Relaxed structures: HfZr2Ti2N5

Biaxial strain was applied to HfZr2Ti2N5 in the (001) plane. Positive strain is tensile. Indices refer to the conventional cell of the ordered crystal (C2/m). On the tetragonal axes of the simpler crystal in which Ti and Zr aren't told apart, (001) is of the type {110}. The atoms and the rest of the lattice relaxed, so that the only stress is the imposed one.

HfZr2Ti2N5 (C2/m), -1% biaxial strain in the (001) plane, relaxed in PBE (VASP):
{"group": "C2/m", "cell": {"a": 9.865, "b": 4.429, "c": 7.037, "beta": 134.42}, "sites": [["Hf", "2b", 0, 0.5, 0], ["N", "2a", 0, 0, 0], ["N", "4i", 0.106, 0.5, 0.3998], ["N", "4i", 0.1962, 0, 0.7921], ["Ti", "4i", 0.1023, 0, 0.4069], ["Zr", "4i", 0.1978, 0.5, 0.7936]]}

HfZr2Ti2N5 (C2/m), +1% biaxial strain in the (001) plane, relaxed in PBE (VASP):
{"group": "C2/m", "cell": {"a": 9.923, "b": 4.519, "c": 7.053, "beta": 134.48}, "sites": [["Hf", "2b", 0, 0.5, 0], ["N", "2a", 0, 0, 0], ["N", "4i", 0.094, 0.5, 0.3969], ["N", "4i", 0.2056, 0, 0.811], ["Ti", "4i", 0.1973, 0.5, 0.7988], ["Zr", "4i", 0.0967, 0, 0.3972]]}

HfZr2Ti2N5 (C2/m), +2% biaxial strain in the (001) plane, relaxed in PBE (VASP):
{"group": "C2/m", "cell": {"a": 9.864, "b": 4.563, "c": 7.062, "beta": 133.98}, "sites": [["Hf", "2b", 0, 0.5, 0], ["N", "2a", 0, 0, 0], ["N", "4i", 0.0933, 0.5, 0.3955], ["N", "4i", 0.2054, 0, 0.8104], ["Ti", "4i", 0.1979, 0.5, 0.7988], ["Zr", "4i", 0.097, 0, 0.3966]]}

HfZr2Ti2N5 (C2/m), +2% biaxial strain in the (001) plane, other dimensions held, relaxed in PBE (VASP):
{"group": "C2/m", "cell": {"a": 9.986, "b": 4.563, "c": 7.119, "beta": 134.45}, "sites": [["Hf", "2b", 0, 0.5, 0], ["N", "2a", 0, 0, 0], ["N", "4i", 0.0939, 0.5, 0.3957], ["N", "4i", 0.2055, 0, 0.8101], ["Ti", "4i", 0.1967, 0.5, 0.7984], ["Zr", "4i", 0.0964, 0, 0.3963]]}
